Relaxed structures: Pb2ZrTiO6

Biaxial strain was applied to Pb2ZrTiO6 in the (001) plane. Positive strain is tensile. The atoms and the rest of the lattice relaxed, so that the only stress is the imposed one.

Pb2ZrTiO6 (P4mm), -1% biaxial strain in the (001) plane, relaxed in PBE:
{"group": "P4mm", "cell": {"a": 5.604, "c": 4.608}, "sites": [["O", "1a", 0, 0, 0.0332], ["O", "1b", 0.5, 0.5, 0.9889], ["O", "4d", 0.2423, 0.2423, 0.5171], ["Pb", "2c", 0, 0.5, 0.8534], ["Ti", "1a", 0, 0, 0.4108], ["Zr", "1b", 0.5, 0.5, 0.4114]]}

Pb2ZrTiO6 (P4mm), -2% biaxial strain in the (001) plane, relaxed in PBE:
{"group": "P4mm", "cell": {"a": 5.547, "c": 4.757}, "sites": [["O", "1a", 0, 0, 0.0413], ["O", "1b", 0.5, 0.5, 0.9961], ["O", "4d", 0.2425, 0.2425, 0.5194], ["Pb", "2c", 0, 0.5, 0.8472], ["Ti", "1a", 0, 0, 0.4072], ["Zr", "1b", 0.5, 0.5, 0.4031]]}

Pb2ZrTiO6 (P4mm), -3% biaxial strain in the (001) plane, relaxed in PBE:
{"group": "P4mm", "cell": {"a": 5.49, "c": 4.891}, "sites": [["O", "1a", 0, 0, 0.0481], ["O", "1b", 0.5, 0.5, 0.0017], ["O", "4d", 0.2428, 0.2428, 0.5209], ["Pb", "2c", 0, 0.5, 0.8426], ["Ti", "1a", 0, 0, 0.4044], ["Zr", "1b", 0.5, 0.5, 0.3966]]}

Pb2ZrTiO6 (P4mm), -3% biaxial strain in the (001) plane, other dimensions held, relaxed in PBE:
{"group": "P4mm", "cell": {"a": 5.49, "c": 4.472}, "sites": [["O", "1a", 0, 0, 0.0164], ["O", "1b", 0.5, 0.5, 0.973], ["O", "4d", 0.2418, 0.2418, 0.516], ["Pb", "2c", 0, 0.5, 0.8719], ["Ti", "1a", 0, 0, 0.4094], ["Zr", "1b", 0.5, 0.5, 0.4128]]}
